Relaxed structures: Al2AsSb

In Al2AsSb, every Sb atom was replaced by P or Bi. Each began in the structure of Al2AsSb, and the atoms and the lattice relaxed within its symmetry.

Al2AsBi (R3m), held on the lattice of Al2AsSb, relaxed in PBEsol (Quantum ESPRESSO):
{"group": "R3m", "cell": {"a": 4.182, "c": 20.536}, "sites": [["Al", "3a", 0, 0, 0.0078], ["Al", "3a", 0, 0, 0.4927], ["As", "3a", 0, 0, 0.1262], ["Bi", "3a", 0, 0, 0.6234]]}
